Relaxed structures: HfNb4C3

The amount of Zr in HfNb4C3 was varied, by putting it in place of one Hf atom in cells of 48 and 32 atoms. In each cell the atoms and the lattice relaxed.

HfNb4C3 (P63/mmc), relaxed in r2SCAN:
{"group": "P6_3/mmc", "cell": {"a": 3.152, "c": 25.542}, "sites": [["C", "2a", 0, 0, 0], ["C", "4f", "1/3", "2/3", 0.603], ["Hf", "2c", "1/3", "2/3", 0.25], ["Nb", "4e", 0, 0, 0.1497], ["Nb", "4f", "1/3", "2/3", 0.052]]}

HfNb4C3 (P63/mmc), relaxed in r2SCAN+D3(BJ)-ATM:
{"group": "P6_3/mmc", "cell": {"a": 3.144, "c": 25.482}, "sites": [["C", "2a", 0, 0, 0], ["C", "4f", "1/3", "2/3", 0.603], ["Hf", "2c", "1/3", "2/3", 0.25], ["Nb", "4e", 0, 0, 0.1498], ["Nb", "4f", "1/3", "2/3", 0.052]]}

HfNb4C3 (P63/mmc), relaxed in HISS:
{"group": "P6_3/mmc", "cell": {"a": 3.131, "c": 25.422}, "sites": [["C", "2a", 0, 0, 0], ["C", "4f", "1/3", "2/3", 0.6023], ["Hf", "2c", "1/3", "2/3", 0.25], ["Nb", "4e", 0, 0, 0.149], ["Nb", "4f", "1/3", "2/3", 0.0519]]}

HfNb4C3 (P63/mmc), relaxed in HSE06:
{"group": "P6_3/mmc", "cell": {"a": 3.137, "c": 25.485}, "sites": [["C", "2a", 0, 0, 0], ["C", "4f", "1/3", "2/3", 0.6025], ["Hf", "2c", "1/3", "2/3", 0.25], ["Nb", "4e", 0, 0, 0.149], ["Nb", "4f", "1/3", "2/3", 0.052]]}

Zr substituting for Hf in HfNb4C3 (P63/mmc), 16.7% Zr, relaxed in r2SCAN:
{"group": "P-62m", "cell": {"a": 5.46, "c": 25.57}, "sites": [["C", "2e", 0, 0, 0.1469], ["C", "4h", "1/3", "2/3", 0.1468], ["C", "6i", 0, 0.3327, 0.3526], ["C", "6i", 0, 0.6666, 0.2497], ["Hf", "2d", "1/3", "2/3", 0.5], ["Hf", "3f", 0, 0.3336, 0], ["Nb", "2e", 0, 0, 0.3017], ["Nb", "4h", "1/3", "2/3", 0.3015], ["Nb", "6i", 0, 0.3333, 0.1978], ["Nb", "6i", 0, 0.6646, 0.3992], ["Nb", "6i", 0, "2/3", 0.1002], ["Zr", "1b", 0, 0, 0.5]]}

Zr substituting for Hf in HfNb4C3 (P63/mmc), 16.7% Zr, relaxed in PBEsol:
{"group": "P-62m", "cell": {"a": 5.413, "c": 25.41}, "sites": [["C", "2e", 0, 0, 0.1467], ["C", "4h", "1/3", "2/3", 0.1467], ["C", "6i", 0, 0.3328, 0.3528], ["C", "6i", 0, 0.6667, 0.2497], ["Hf", "2d", "1/3", "2/3", 0.5], ["Hf", "3f", 0, 0.3335, 0], ["Nb", "2e", 0, 0, 0.3017], ["Nb", "4h", "1/3", "2/3", 0.3016], ["Nb", "6i", 0, 0.3333, 0.1978], ["Nb", "6i", 0, 0.6648, 0.3992], ["Nb", "6i", 0, 0.6667, 0.1002], ["Zr", "1b", 0, 0, 0.5]]}

Zr substituting for Hf in HfNb4C3 (P63/mmc), 16.7% Zr, relaxed in r2SCAN+D3(BJ)-ATM:
{"group": "P-62m", "cell": {"a": 5.447, "c": 25.505}, "sites": [["C", "2e", 0, 0, 0.1468], ["C", "4h", "1/3", "2/3", 0.1468], ["C", "6i", 0, 0.3333, 0.2497], ["C", "6i", 0, 0.6672, 0.3527], ["Hf", "2d", "1/3", "2/3", 0.5], ["Hf", "3f", 0, 0.6665, 0], ["Nb", "2e", 0, 0, 0.3017], ["Nb", "4h", "1/3", "2/3", 0.3015], ["Nb", "6i", 0, "1/3", 0.1], ["Nb", "6i", 0, 0.3353, 0.3993], ["Nb", "6i", 0, 0.6667, 0.1978], ["Zr", "1b", 0, 0, 0.5]]}

Zr substituting for Hf in HfNb4C3 (P63/mmc), 16.7% Zr, relaxed in HISS:
{"group": "P-62m", "cell": {"a": 5.425, "c": 25.432}, "sites": [["C", "2e", 0, 0, 0.3525], ["C", "4h", "1/3", "2/3", 0.3525], ["C", "6i", 0, 0.3334, 0.2502], ["C", "6i", 0, 0.6669, 0.1479], ["Hf", "2c", "1/3", "2/3", 0], ["Hf", "3g", 0, 0.6666, 0.5], ["Nb", "2e", 0, 0, 0.1984], ["Nb", "4h", "1/3", "2/3", 0.1986], ["Nb", "6i", 0, 0.3333, 0.399], ["Nb", "6i", 0, 0.3341, 0.1015], ["Nb", "6i", 0, 0.6667, 0.302], ["Zr", "1a", 0, 0, 0]]}

Zr substituting for Hf in HfNb4C3 (P63/mmc), 16.7% Zr, relaxed in HSE06:
{"group": "P-62m", "cell": {"a": 5.435, "c": 25.489}, "sites": [["C", "2e", 0, 0, 0.1473], ["C", "4h", "1/3", "2/3", 0.1473], ["C", "6i", 0, 0.3334, 0.2498], ["C", "6i", 0, 0.6669, 0.3523], ["Hf", "2d", "1/3", "2/3", 0.5], ["Hf", "3f", 0, 0.6666, 0], ["Nb", "2e", 0, 0, 0.3017], ["Nb", "4h", "1/3", "2/3", 0.3015], ["Nb", "6i", 0, 0.3333, 0.1009], ["Nb", "6i", 0, 0.3343, 0.3986], ["Nb", "6i", 0, 0.6667, 0.198], ["Zr", "1b", 0, 0, 0.5]]}

Zr substituting for Hf in HfNb4C3 (P63/mmc), 25% Zr, relaxed in r2SCAN:
{"group": "P-6m2", "cell": {"a": 3.152, "c": 51.181}, "sites": [["C", "2g", 0, 0, 0.1258], ["C", "2g", 0, 0, 0.3752], ["C", "2h", "1/3", "2/3", 0.0743], ["C", "2h", "1/3", "2/3", 0.4266], ["C", "2i", "2/3", "1/3", 0.1771], ["C", "2i", "2/3", "1/3", 0.3239], ["Hf", "1f", "2/3", "1/3", 0.5], ["Hf", "2h", "1/3", "2/3", 0.2505], ["Nb", "2g", 0, 0, 0.0511], ["Nb", "2g", 0, 0, 0.2005], ["Nb", "2g", 0, 0, 0.3005], ["Nb", "2g", 0, 0, 0.45], ["Nb", "2h", "1/3", "2/3", 0.1517], ["Nb", "2h", "1/3", "2/3", 0.3493], ["Nb", "2i", "2/3", "1/3", 0.0998], ["Nb", "2i", "2/3", "1/3", 0.4012], ["Zr", "1e", "2/3", "1/3", 0]]}

Zr substituting for Hf in HfNb4C3 (P63/mmc), 25% Zr, relaxed in PBEsol:
{"group": "P-6m2", "cell": {"a": 3.125, "c": 50.874}, "sites": [["C", "2g", 0, 0, 0.1257], ["C", "2g", 0, 0, 0.3752], ["C", "2h", "1/3", "2/3", 0.0742], ["C", "2h", "1/3", "2/3", 0.4267], ["C", "2i", "2/3", "1/3", 0.1771], ["C", "2i", "2/3", "1/3", 0.3238], ["Hf", "1f", "2/3", "1/3", 0.5], ["Hf", "2h", "1/3", "2/3", 0.2504], ["Nb", "2g", 0, 0, 0.051], ["Nb", "2g", 0, 0, 0.2004], ["Nb", "2g", 0, 0, 0.3005], ["Nb", "2g", 0, 0, 0.4499], ["Nb", "2h", "1/3", "2/3", 0.1516], ["Nb", "2h", "1/3", "2/3", 0.3493], ["Nb", "2i", "2/3", "1/3", 0.0998], ["Nb", "2i", "2/3", "1/3", 0.4011], ["Zr", "1e", "2/3", "1/3", 0]]}

Zr substituting for Hf in HfNb4C3 (P63/mmc), 25% Zr, relaxed in r2SCAN+D3(BJ)-ATM:
{"group": "P-6m2", "cell": {"a": 3.144, "c": 51.054}, "sites": [["C", "2g", 0, 0, 0.1257], ["C", "2g", 0, 0, 0.3752], ["C", "2h", "1/3", "2/3", 0.0742], ["C", "2h", "1/3", "2/3", 0.4267], ["C", "2i", "2/3", "1/3", 0.1771], ["C", "2i", "2/3", "1/3", 0.3238], ["Hf", "1f", "2/3", "1/3", 0.5], ["Hf", "2h", "1/3", "2/3", 0.2505], ["Nb", "2g", 0, 0, 0.051], ["Nb", "2g", 0, 0, 0.2005], ["Nb", "2g", 0, 0, 0.3005], ["Nb", "2g", 0, 0, 0.45], ["Nb", "2h", "1/3", "2/3", 0.1517], ["Nb", "2h", "1/3", "2/3", 0.3493], ["Nb", "2i", "2/3", "1/3", 0.0998], ["Nb", "2i", "2/3", "1/3", 0.4012], ["Zr", "1e", "2/3", "1/3", 0]]}

Zr substituting for Hf in HfNb4C3 (P63/mmc), 25% Zr, relaxed in HISS:
{"group": "P-6m2", "cell": {"a": 3.131, "c": 50.915}, "sites": [["C", "2g", 0, 0, 0.1256], ["C", "2g", 0, 0, 0.3752], ["C", "2h", "1/3", "2/3", 0.0744], ["C", "2h", "1/3", "2/3", 0.4263], ["C", "2i", "2/3", "1/3", 0.1767], ["C", "2i", "2/3", "1/3", 0.3241], ["Hf", "1f", "2/3", "1/3", 0.5], ["Hf", "2h", "1/3", "2/3", 0.2504], ["Nb", "2g", 0, 0, 0.0512], ["Nb", "2g", 0, 0, 0.2], ["Nb", "2g", 0, 0, 0.3008], ["Nb", "2g", 0, 0, 0.4496], ["Nb", "2h", "1/3", "2/3", 0.1515], ["Nb", "2h", "1/3", "2/3", 0.3493], ["Nb", "2i", "2/3", "1/3", 0.0997], ["Nb", "2i", "2/3", "1/3", 0.4011], ["Zr", "1e", "2/3", "1/3", 0]]}

Zr substituting for Hf in HfNb4C3 (P63/mmc), 25% Zr, relaxed in HSE06:
{"group": "P-6m2", "cell": {"a": 3.136, "c": 51.04}, "sites": [["C", "2g", 0, 0, 0.1256], ["C", "2g", 0, 0, 0.3752], ["C", "2h", "1/3", "2/3", 0.0743], ["C", "2h", "1/3", "2/3", 0.4264], ["C", "2i", "2/3", "1/3", 0.1768], ["C", "2i", "2/3", "1/3", 0.324], ["Hf", "1f", "2/3", "1/3", 0.5], ["Hf", "2h", "1/3", "2/3", 0.2504], ["Nb", "2g", 0, 0, 0.0512], ["Nb", "2g", 0, 0, 0.2], ["Nb", "2g", 0, 0, 0.3008], ["Nb", "2g", 0, 0, 0.4496], ["Nb", "2h", "1/3", "2/3", 0.1515], ["Nb", "2h", "1/3", "2/3", 0.3492], ["Nb", "2i", "2/3", "1/3", 0.0996], ["Nb", "2i", "2/3", "1/3", 0.4011], ["Zr", "1e", "2/3", "1/3", 0]]}
